Orthorhombic Rb2SrSnIBr5 from first principles

This crystal was built from Cs2PbSnBr6 (P4/mmm; itself made from CsPbBr3 by substitution) by replacing 16.7% of the Br by I in an ordered pattern, then replacing Cs by Rb, then replacing Pb by Ge, then replacing Ge by Sr.

GPAW relaxed the cell in PBEsol, with GPAW's PBE PAW data sets, plane waves to 550 eV, Gaussian smearing of 0.02 eV. That geometry also served for LAK (VASP). A copy was also relaxed with the machine-learned potential PET-OMat-S+D3(BJ).

Computing times, on virtual CPUs of a shared server
Method | k-points | One run
PBEsol (GPAW) | 5×5×3 | 3.6 min on 2 CPUs
LAK (VASP) | 5×5×3 | not given
PET-OMat-S+D3(BJ) | n/a | under 1 s on 1 CPU
One run is the wall time to compute the 10-atom cell from scratch, at fixed geometry with those k-points, plus any analysis of its bands, orbitals and charges, which differs between methods.

A machine-learned potential finds that this structure, once disturbed, distorts and gains at least 56 meV per atom. Spin-orbit coupling is left out of the properties listed below, though the crystal holds I. The formation energy's elemental references include the Br2 molecule and the I2 molecule.

data_Rb2SrSnIBr5
_symmetry_space_group_name_H-M 'Pmmm'
_symmetry_Int_Tables_number 47
_cell_length_a 5.798
_cell_length_b 6.11
_cell_length_c 11.65
_cell_angle_alpha 90
_cell_angle_beta 90
_cell_angle_gamma 90
loop_
_atom_site_label
_atom_site_fract_x
_atom_site_fract_y
_atom_site_fract_z
I1 0.5 0 0.5
Br1 0.5 0.5 0.2452
Br2 0 0.5 0.5
Br3 0.5 0 0
Br4 0 0.5 0
Sn1 0.5 0.5 0
Rb1 0 0 0.2333
Sr1 0.5 0.5 0.5

Property | PBEsol | PET-OMat-S+D3(BJ) | LAK
Band gap (eV) | 1.11 | n/a | 1.57
Formation energy (eV/atom) | −1.613 | −1.737 | n/a
Volume per atom (Å³) | 41.27 | 42.08 | n/a
Harmonic-mean electron mass (m_e) | 0.244 | n/a | n/a

In PBEsol the gap is nearly direct; the valence edge is mainly Br p and Sn s; the conduction edge is mainly Sn p.

At 0 K, PET-OMat-S+D3(BJ) finds it unstable, with imaginary vibration at the zone centre (down to 54i cm⁻¹).